Computed properties of Cs3RbAu2AsP (Pm)

Cs3RbAu2AsP was built from Cs3KAu2P2 (Pm) by replacing 50% of the P by As in an ordered pattern, then replacing K by Rb.

Our DFT code relaxed the cell in r2SCAN, with our DFT code's soft PAW datasets, plane waves to 500 eV, Gaussian smearing of 0.02 eV. That geometry also served for the hybrid HSE06 (our DFT code). A copy was also relaxed with PBEsol (our DFT code) and the machine-learned potential PET-MAD-S 1.6.

Computing times, on virtual CPUs of a shared AMD EPYC server
Method | k-points | One run
r2SCAN (our DFT code) | 4×4×5 | 2 min on 1 CPU
PBEsol (our DFT code) | 4×4×5 | 75 s on 1 CPU
r2SCAN+D3(BJ) (our DFT code) | 4×4×5 | 2.1 min on 2 CPUs
OFR2 (VASP) | 4×4×5 | not given
HSE06 (our DFT code) | 2×2×3 | 68 s on 1 CPU
PBEsol0 (VASP) | 2×2×3 | not given
PET-MAD-S 1.6 | n/a | under 1 s on 1 CPU
One run is the wall time to compute the 8-atom cell from scratch, at fixed geometry with those k-points, plus any analysis of its bands, orbitals and charges, which differs between methods.

The formation energy's elemental references include orthorhombic P.

Monoclinic, Pm (No. 6), with a = 6.556 Å, b = 6.694 Å, c = 6.819 Å, β = 109.5°
As 1a (0.245, 0, 0.575)
P 1b (0.682, 1/2, 0.060)
Rb 1b (0.283, 1/2, 0.316)
Cs 1a (0.999, 0, 0.986), 1a (0.652, 0, 0.321), 1b (0.936, 1/2, 0.646)
Au 2c (0.474, 0.256, 0.820)

Property | Method and value
Band gap (eV) | r2SCAN gives 1.01, HSE06 gives 1.39, PBEsol gives 0.69
Formation energy (eV/atom) | r2SCAN gives −0.597, PBEsol gives −0.468, PET-MAD-S 1.6 gives −0.587
Volume per atom (Å³) | r2SCAN gives 35.25, PBEsol gives 33.51, PET-MAD-S 1.6 gives 35.20
Bulk modulus (GPa) | PBEsol gives 19, PET-MAD-S 1.6 gives 18
Harmonic-mean electron mass (m_e) | r2SCAN gives 0.425, PBEsol gives 0.383
Harmonic-mean hole mass (m_e) | r2SCAN gives 1.08, PBEsol gives 0.95

In r2SCAN the gap is indirect. The hybrid PBEsol0 in the program VASP disagrees on the band gap, giving 2.02 eV.

At 0 K, r2SCAN finds no imaginary vibration at the zone centre.